Crystal record: Sn3CuO4 (Amm2)

This crystal was modelled from Sn3ZnO4 (Amm2; itself made from SnO by substitution) by replacing Zn by Cu.

How was it computed?
The geometry is from r2SCAN+rVV10 (500 eV cutoff) under symmetry constraints. Values from rVV10 follow a separate relaxation.

Computing times, on virtual CPUs of a shared Intel Xeon server
Method | k-points | One run
r2SCAN+rVV10 | 10×7×7 | 2.3 min on 4 CPUs
rVV10 | 10×7×7 | 3.1 min on 2 CPUs
r2SCAN | 10×7×7 | 4.6 min on 1 CPU
One run is the wall time to compute the 8-atom cell from scratch, at fixed geometry with those k-points, plus any analysis of its bands, orbitals and charges, which differs between methods.

The density of states is a broadened average over interpolated bands, and can be 20% or more from the value at the Fermi level itself.

Where are the atoms?
The crystal is orthorhombic (Amm2). Its primitive cell in JSON:
{"lattice_angstrom": [[3.9046, 0.0, 0.0], [0.0, 3.6368, 4.7738], [0.0, -3.6368, 4.7738]], "species": ["O", "O", "O", "O", "Cu", "Sn", "Sn", "Sn"], "fractional": [[0.5, 0.761, 0.246], [0.0, 0.0281, 0.0281], [0.5, 0.246, 0.761], [0.0, 0.5086, 0.5086], [0.5, 0.5365, 0.5365], [0.0, 0.6502, 0.1304], [0.0, 0.1304, 0.6502], [0.5, 0.1393, 0.1393]]}

What does the calculation predict?
Formation energy (eV/atom): r2SCAN+rVV10 gives −1.184, rVV10 gives −1.193
Volume per atom (Å³): r2SCAN+rVV10 gives 16.95, rVV10 gives 18.28
Density of states at E_F (states/eV per atom): r2SCAN+rVV10 gives 0.22, rVV10 gives 0.19

It has no band gap in r2SCAN+rVV10, and the states at the Fermi level are mainly O p, Cu d and Sn s.